LaZnGe (P6/mmm)

This crystal was derived from LaGaGe (P-3m1) by replacing Ga by Zn.

r2SCAN: meta-GGA DFT (our DFT code), gave the structure
PBEsol: plane-wave DFT (our DFT code), relaxed for itself

Computing times, on virtual CPUs of a shared AMD EPYC server
Method | k-points | One run
r2SCAN (our DFT code) | 10×10×4 | 35 s on 1 CPU
PBEsol (our DFT code) | 10×10×4 | 27 s on 1 CPU
mBEEF (VASP) | 10×10×4 | not given
MS2 (VASP) | 10×10×4 | not given
HSE06 (our DFT code) | 8×8×3 | 28 s on 4 CPUs
One run is the wall time to compute the 6-atom cell from scratch, at fixed geometry with those k-points, plus any analysis of its bands, orbitals and charges, which differs between methods.

The plasma energy is the unscreened one, from the bands' slopes on the Fermi surface, which was sampled on a fine grid of its own, and not on the k-mesh. It is not the plasmon's energy, which is shifted by transitions between bands. Among metals that have been measured, Drude fits to optical data mostly come within 10% of such values for simple and noble metals. They are up to about 40% lower for transition metals and their compounds, and lower still for strongly correlated ones. The mean over directions is a root mean square. The product ρλ of resistivity and mean free path follows from the Fermi surface alone, which was sampled on a fine grid of its own, and not on the k-mesh. It assumes one mean free path λ for all electrons, and gives neither ρ nor λ by itself. The smaller it is, the less resistivity a thin film's or wire's surfaces add. As a guide to real films it is rough: among metals that have been measured, fits to resistivity against thickness match it for some, and are larger for most, at times tenfold. The mean over directions is a harmonic one.

The crystal is hexagonal (P6/mmm). Its primitive cell in extended XYZ format, in Å:
6
Lattice="4.4896 0 0 -2.2448 3.8881 0 0 0 8.0139" pbc="T T T"
Zn 0 2.592 4.007
Zn 2.245 1.296 4.007
Ge 0 2.592 0
Ge 2.245 1.296 0
La 0 0 2.061
La 0 0 5.953

Method | Formation energy (eV/atom) | Volume per atom (Å³) | Drude plasma energy (mean over directions), in eV | Resistivity times mean free path, ρλ (mean over directions), in 10⁻¹⁶ Ω m²
r2SCAN | −0.562 | 23.32 | 3.84 | 16.4
PBEsol | −0.535 | 22.34 | 3.75 | 17.0

It has no band gap in r2SCAN. It has none in HSE06 either.

A sample of this composition has been made, with a cell that fits P63/mmc (Pani et al., 2009).

At 0 K, PBEsol in the program VASP finds no imaginary vibration at the zone centre.